Relaxed structures: B2AsSb

Films of B2AsSb with (11-20) faces were cut to different thicknesses. Each has the bulk's composition, and bare surfaces. Indices refer to the conventional cell of the ordered crystal (R3m). On the cubic axes of the simpler crystal in which As and Sb aren't told apart, (11-20) is of the type {110}. The in-plane lattice was held at the bulk's, and all atoms relaxed.

The (11-20) surface of B2AsSb (R3m), 3.5 Å film, relaxed in LDA (GPAW):
8
Lattice="6.0853 -0.0007 0 -2.0225 5.731 0 0 0 14.7542" pbc="T T F"
Sb 1.175 5.626 6.212
As -0.848 2.747 6.533
B 4.96 0.856 7.138
B 0.813 3.665 7.144
B 1.824 0.8 7.61
B 3.948 3.722 7.616
As -1.86 5.612 8.221
Sb 2.186 2.76 8.543

The (11-20) surface of B2AsSb (R3m), 5.3 Å film, relaxed in LDA (GPAW):
12
Lattice="6.0853 -0.0007 0 -2.0225 5.731 0 0 0 16.5083" pbc="T T F"
Sb 3.067 0.029 6.2
As 5.09 2.81 6.43
B 0.763 3.669 6.832
B 4.983 0.856 7.012
B 2.12 0.561 8.254
Sb 2.162 2.78 8.254
B 4.27 3.534 8.254
As -1.846 5.618 8.254
B 4.983 0.856 9.497
B 0.763 3.669 9.677
As 5.09 2.81 10.079
Sb 3.067 0.029 10.308

The (11-20) surface of B2AsSb (R3m), 7.0 Å film, relaxed in LDA (GPAW):
16
Lattice="6.0853 -0.0007 0 -2.0225 5.731 0 0 0 18.2625" pbc="T T F"
Sb 3.042 0.038 6.152
As 5.071 2.84 6.497
B 0.78 3.691 6.836
B 4.969 0.846 6.968
B 2.036 0.603 8.157
Sb 2.114 2.796 8.268
B 4.201 3.577 8.292
As -1.908 5.663 8.26
B 5.212 0.712 9.971
As -0.897 2.798 10.003
Sb 1.103 5.661 9.994
B 1.025 3.469 10.105
B 3.958 3.712 11.294
B 1.791 0.825 11.427
As 4.06 5.706 11.766
Sb 2.031 2.903 12.11
